Computed properties of Ga3Al3B2As8 (R3m)

This crystal was built from Ga3Al3B2P8 (R3m; itself made from GaP by substitution) by replacing P by As.

Method
We optimised the atoms and lattice with plane-wave r2SCAN in our DFT code, keeping the symmetry. We then ran the hybrid HSE06 (our DFT code) on the result.

Computing times, on virtual CPUs of a shared AMD EPYC server
Method | k-points | One run
r2SCAN (our DFT code) | 8×8×8 | 3.7 min on 4 CPUs
HLE17 (VASP) | 8×8×8 | not given
HSE06 (our DFT code) | 4×4×4 | 2.3 min on 4 CPUs
HISS+SOC (our DFT code) | 5×5×5 | 9.2 min on 16 CPUs
One run is the wall time to compute the 16-atom cell from scratch, at fixed geometry with those k-points, plus any analysis of its bands, orbitals and charges, which differs between methods. Semilocal runs correct the energies, forces and stresses of HSE06 (our DFT code) for a coarse k-mesh, and a single run's time leaves them out.

For the thermal conductivity, force constants were fitted to randomly displaced supercells, with k-meshes of their own, for the phonons' Boltzmann equation with three-phonon, four-phonon and isotope scattering. The crystal is perfect, ordered and at its 0 K volume, and conduction and scattering by electrons are left out. With r2SCAN or PBEsol, half of about 90 measured crystals came within a fifth and nine in ten within a factor of 2, not counting the softest and most anharmonic, for which no value is given. Where no program gave Born charges under r2SCAN, PBEsol's were used, which in eleven tests changed a value by up to 4%. A random alloy can conduct several times less than an ordered one, and tens of times less if its masses differ widely. A learned potential lacks long-range dipole forces, and is typically 10 to 25% from DFT. The HSE06 k-mesh is coarse, which can put its gap about 0.1 eV off.

Properties
Method | Band gap (eV) | Formation energy (eV/atom) | Volume per atom (Å³) | Mean lattice thermal conductivity at 300 K (W/(m K))
r2SCAN | 0.39 | −0.282 | 20.57 | 20.3
HSE06 | 0.87 | n/a | n/a | n/a

In r2SCAN the valence edge is mainly As p. PBEsol in our DFT code disagrees on the formation energy, giving −0.140 eV/atom.

Stability
At 0 K, r2SCAN finds no imaginary vibration at the zone centre.

Structure
The crystal is trigonal (R3m). Its primitive cell in extended XYZ format, in Å:
16
Lattice="-1.9328 3.3477 0 1.9328 3.3477 0 -1.9328 -1.1159 -25.4262" pbc="T T T"
B 0 2.232 -25.13
B -1.933 1.116 -22.429
Al -1.933 3.348 -19.451
Al 0 2.232 -16.111
Al 0 4.464 -2.809
As 0 2.232 -23.073
As -1.933 1.116 -20.347
As -1.933 3.348 -17.006
As 0 2.232 -13.664
As 0 4.464 -10.336
As -1.933 3.348 -7.016
As 0 2.232 -3.693
As 0 4.464 -0.341
Ga -1.933 1.116 -12.773
Ga -1.933 3.348 -9.454
Ga 0 2.232 -6.134